Relaxed structures: RuPt4NiSi4

In RuPt4NiSi4, a fraction x of the Ru atoms was replaced by Ir. Every composition used one cell of 20 atoms with 2 of these sites, and the atoms and the lattice relaxed.

RuPt4NiSi4 (Pm), relaxed in r2SCAN:
{"group": "Pm", "cell": {"a": 3.191, "b": 7.343, "c": 6.296, "beta": 104.66}, "sites": [["Ni", "1a", 0.9636, 0, 0.9268], ["Pt", "2c", 0.1569, 0.1862, 0.3136], ["Pt", "2c", 0.8439, 0.3049, 0.688], ["Ru", "1b", 0.0376, 0.5, 0.0753], ["Si", "1a", 0.7645, 0, 0.5289], ["Si", "1b", 0.2339, 0.5, 0.4677], ["Si", "2c", 0.4995, 0.2462, 0.9991]]}

RuPt4NiSi4 (Pm), relaxed in PBEsol:
{"group": "Pm", "cell": {"a": 3.152, "b": 7.344, "c": 6.288, "beta": 104.49}, "sites": [["Ni", "1a", 0.9629, 0, 0.9252], ["Pt", "2c", 0.1568, 0.1861, 0.3137], ["Pt", "2c", 0.8438, 0.3056, 0.6877], ["Ru", "1b", 0.0375, 0.5, 0.075], ["Si", "1a", 0.766, 0, 0.5323], ["Si", "1b", 0.2327, 0.5, 0.4653], ["Si", "2c", 0.4998, 0.2454, 0.9997]]}

IrRuPt8Ni2Si8 (Pm), relaxed in PBEsol:
{"group": "Pm", "cell": {"a": 6.285, "b": 7.38, "c": 6.287, "beta": 104.5}, "sites": [["Ir", "1b", 0.9232, 0.5, 0.4802], ["Ni", "1a", 0.0734, 0, 0.5189], ["Ni", "1a", 0.0755, 0, 0.0185], ["Pt", "2c", 0.3126, 0.3049, 0.078], ["Pt", "2c", 0.3141, 0.303, 0.5786], ["Pt", "2c", 0.6862, 0.1863, 0.4209], ["Pt", "2c", 0.6877, 0.1864, 0.9226], ["Ru", "1b", 0.9236, 0.5, 0.9811], ["Si", "1a", 0.4678, 0, 0.1165], ["Si", "1a", 0.468, 0, 0.6175], ["Si", "1b", 0.5288, 0.5, 0.3827], ["Si", "1b", 0.5334, 0.5, 0.8831], ["Si", "2c", 0.0011, 0.2443, 0.7507], ["Si", "2c", 0.0013, 0.2434, 0.2499]]}

IrPt4NiSi4 (Pm), relaxed in r2SCAN:
{"group": "Pm", "cell": {"a": 3.173, "b": 7.414, "c": 6.287, "beta": 104.58}, "sites": [["Ir", "1b", 0.0393, 0.5, 0.0791], ["Ni", "1a", 0.9638, 0, 0.9271], ["Pt", "2c", 0.156, 0.1865, 0.3121], ["Pt", "2c", 0.8429, 0.3015, 0.6858], ["Si", "1a", 0.7642, 0, 0.5287], ["Si", "1b", 0.2374, 0.5, 0.4743], ["Si", "2c", 0.4987, 0.2437, 0.9974]]}

IrPt4NiSi4 (Pm), relaxed in PBEsol:
{"group": "Pm", "cell": {"a": 3.144, "b": 7.406, "c": 6.275, "beta": 104.47}, "sites": [["Ir", "1b", 0.0386, 0.5, 0.0778], ["Ni", "1a", 0.9631, 0, 0.9257], ["Pt", "2c", 0.1562, 0.1868, 0.3126], ["Pt", "2c", 0.8429, 0.3025, 0.6858], ["Si", "1a", 0.7655, 0, 0.5315], ["Si", "1b", 0.2366, 0.5, 0.4725], ["Si", "2c", 0.499, 0.2419, 0.9979]]}
